Cd4Hf3SnO12 (P-1)

This crystal was built from CdSnO3 (Pnma) by replacing 75% of the Sn by Hf in an ordered pattern.

Method
We optimised the atoms and lattice with plane-wave r2SCAN in VASP, keeping the symmetry. We then ran the hybrid HSE06 (VASP) on the result. For comparison we relaxed it with PBEsol (VASP).

Computing times, on virtual CPUs of a shared AMD EPYC server
Method | k-points | One run
r2SCAN (VASP) | 4×3×4 | not given
r2SCAN (GPAW) | 4×3×4 | 48 min on 8 CPUs
PBEsol (VASP) | 4×3×4 | not given
HSE06 (VASP) | 2×2×2 | not given
One run is the wall time to compute the 20-atom cell from scratch, at fixed geometry with those k-points, plus any analysis of its bands, orbitals and charges, which differs between methods.

Properties
Property | r2SCAN | HSE06 | PBEsol
Band gap (eV) | 2.77 | 3.75 | 2.14
Formation energy (eV/atom) | −2.554 | n/a | −2.341
Volume per atom (Å³) | 12.34 | n/a | 12.26
Harmonic-mean electron mass (m_e) | 0.299 | n/a | 0.273

In r2SCAN the gap is direct; the valence edge is mainly O p; the conduction edge is mainly Cd s and O s.

Stability
At 0 K, the machine-learned potential SevenNet-0 finds no imaginary vibration in a supercell of 80 atoms.

Structure
The crystal is triclinic (P-1). Its primitive cell in POSCAR format:
Cd4Hf3SnO12
1.0
5.65 -0.0065 0.0045
-0.0092 7.9486 -0.0002
0.0044 -0.0002 5.4961
O Cd Hf Sn
12 4 3 1
Direct
0.4559 0.2503 0.6068
0.5441 0.7497 0.3932
0.0477 0.7491 0.1095
0.9523 0.2509 0.8905
0.1974 0.5587 0.6954
0.8026 0.4413 0.3046
0.301 0.4414 0.1941
0.699 0.5586 0.8059
0.6949 0.9432 0.8087
0.3051 0.0568 0.1913
0.8059 0.0561 0.309
0.1941 0.9439 0.691
0.0454 0.2509 0.4885
0.9546 0.7491 0.5115
0.4555 0.7496 0.9902
0.5445 0.2504 0.0098
0 0 0
0.5 0 0.5
0.5 0.5 0.5
0 0.5 0